Computed properties of Ta2Nb2C3 (R-3m)

This crystal was modelled from Hf4C3 (R-3m) by replacing Hf by Ta, then making a 2 + 2 superlattice of Ta and Nb (0001) planes.

Structure relaxed by r2SCAN in our DFT code. Relaxed separately: the hybrid HSE06 (our DFT code), PBEsol (our DFT code) and the machine-learned potential PET-OMat-S.

Computing times, on virtual CPUs of a shared AMD EPYC server
Method | k-points | One run
r2SCAN (our DFT code) | 13×13×13 | 2.1 min on 1 CPU
r2SCAN (VASP) | 13×13×13 | not given
PBEsol (our DFT code) | 13×13×13 | 56 s on 1 CPU
TASK (VASP) | 13×13×13 | not given
r2SCAN+SOC (our DFT code) | 13×13×13 | 2.5 min on 2 CPUs
HSE06 (our DFT code) | 12×12×12 | 55 s on 16 CPUs
PET-OMat-S | n/a | 1.1 s on 1 CPU
One run is the wall time to compute the 7-atom cell from scratch, at fixed geometry with those k-points, plus any analysis of its bands, orbitals and charges, which differs between methods.

The formation energy's elemental references include diamond-cubic C. HSE06 tends to make a metal's bands too wide and its moments too large, so a GGA is often nearer to measurement. The density of states is a broadened average over interpolated bands, and can be 20% or more from the value at the Fermi level itself.

The crystal is trigonal (R-3m). Its primitive cell in POSCAR format:
Ta2Nb2C3
1.0
3.1437 0 0
-1.5719 2.7225 0
0 1.815 10.143
C Nb Ta
3 2 2
Direct
0 0 0
0.5812 0.1624 0.2565
0.4188 0.8376 0.7435
0.8748 0.7496 0.3756
0.1252 0.2504 0.6244
0.7103 0.4206 0.8691
0.2897 0.5794 0.1309

Method | Formation energy (eV/atom) | Volume per atom (Å³) | Bulk modulus (GPa) | Density of states within 0.4 eV of E_F (states/eV per atom)
r2SCAN | −0.728 | 12.40 | n/a | 0.29
HSE06 | −0.757 | 12.25 | n/a | 0.22
PBEsol | −0.669 | 12.18 | n/a | 0.32
PET-OMat-S | −0.629 | 12.55 | 257 | n/a

It has no band gap in r2SCAN, and the states at the Fermi level are mainly Nb d and Ta d. It has none in HSE06 either.

At 0 K, PET-OMat-S finds no imaginary vibration in a supercell of 28 atoms.